Relaxed structures: Na2AgIn3S6

Films of Na2AgIn3S6 with (010) faces were cut to different thicknesses. Each has the bulk's composition, and bare surfaces. Indices refer to the conventional cell of the ordered crystal (C2/m). On the hexagonal axes of the simpler crystal in which Ag and Na aren't told apart, (010) is of the type {11-20}. The in-plane lattice was held at the bulk's, and all atoms relaxed.

The (010) surface of Na2AgIn3S6 (C2/m), 5.7 Å film, relaxed in PBEsol:
12
Lattice="6.848 0.0002 0 -2.0471 6.22 0 0 0 16.7755" pbc="T T F"
Na 2.4 3.11 6.365
S 4.923 1.43 6.49
S -0.122 4.79 6.49
In 0 0 6.789
Ag 3.424 0 8.388
S 1.191 1.676 8.388
In -1.024 3.11 8.388
S 3.609 4.544 8.388
In 0 0 9.986
S 4.923 1.43 10.286
S -0.122 4.79 10.286
Na 2.4 3.11 10.41

The (010) surface of Na2AgIn3S6 (C2/m), 11.3 Å film, relaxed in PBEsol:
24
Lattice="6.848 0.0002 0 -2.0471 6.22 0 0 0 22.4393" pbc="T T F"
S 5.113 1.571 6.143
S -0.312 4.65 6.143
Ag 3.424 0 6.539
Na 2.4 3.11 6.49
In 0 0 6.911
In -1.024 3.11 8.265
S 1.106 1.633 8.413
S 3.695 4.587 8.413
S 4.824 1.554 10.167
S -0.023 4.666 10.167
Na 2.4 3.11 10.425
In 0 0 10.461
Na 3.424 0 12.014
In -1.024 3.11 11.978
S 1 1.556 12.272
S 3.801 4.664 12.272
S 4.718 1.477 14.026
S 0.083 4.743 14.026
In 0 0 14.174
In -1.024 3.11 15.528
Na 3.424 0 15.95
Ag 2.4 3.11 15.9
S 0.711 1.54 16.296
S 4.089 4.681 16.296

The (010) surface of Na2AgIn3S6 (C2/m), 17.0 Å film, relaxed in PBEsol:
36
Lattice="6.848 0.0002 0 -2.0471 6.22 0 0 0 28.1029" pbc="T T F"
S 5.103 1.584 6.159
S -0.302 4.636 6.159
Ag 3.424 0 6.547
Na 2.4 3.11 6.463
In 0 0 6.866
In -1.024 3.11 8.316
S 1.111 1.619 8.386
S 3.69 4.601 8.386
S 4.847 1.577 10.222
S -0.046 4.643 10.222
In 0 0 10.375
Na 2.4 3.11 10.353
Na 3.424 0 12.129
In -1.024 3.11 12.128
S 1.072 1.532 12.228
S 3.729 4.689 12.228
In 0 0 14.051
S 4.743 1.657 14.051
Ag 2.4 3.11 14.051
S 0.058 4.563 14.051
S 1.072 1.532 15.875
S 3.729 4.689 15.875
Na 3.424 0 15.974
In -1.024 3.11 15.975
In 0 0 17.728
Na 2.4 3.11 17.75
S 4.847 1.577 17.881
S -0.046 4.643 17.881
S 1.111 1.619 19.717
S 3.69 4.601 19.717
In -1.024 3.11 19.787
In 0 0 21.237
Ag 3.424 0 21.556
Na 2.4 3.11 21.639
S 5.103 1.584 21.944
S -0.302 4.636 21.944
